Relaxed structures: GeSb2Te4

In GeSb2Te4, one Ge atom in 4 was replaced by B or In. All runs used one cell of 28 atoms, in which the atoms and the lattice relaxed.

B substituting for Ge in GeSb2Te4 (R3m), 1 in 4, relaxed in rev-vdW-DF2 (VASP):
{"group": "R3m", "cell": {"a": 8.54, "c": 41.41}, "sites": [["B", "3a", 0, 0, 0.0468], ["Ge", "9b", 0.0173, 0.5087, 0.0733], ["Sb", "3a", 0, 0, 0.4937], ["Sb", "3a", 0, 0, 0.9253], ["Sb", "9b", 0.0005, 0.5003, 0.9291], ["Sb", "9b", 0.0034, 0.5017, 0.4989], ["Te", "3a", 0, 0, 0.2126], ["Te", "3a", 0, 0, 0.3696], ["Te", "3a", 0, 0, 0.6376], ["Te", "3a", 0, 0, 0.7894], ["Te", "9b", 0.0012, 0.5006, 0.2111], ["Te", "9b", 0.0024, 0.5012, 0.6357], ["Te", "9b", 0.1667, 0.3334, 0.1204], ["Te", "9b", 0.1847, 0.3694, 0.7064]]}
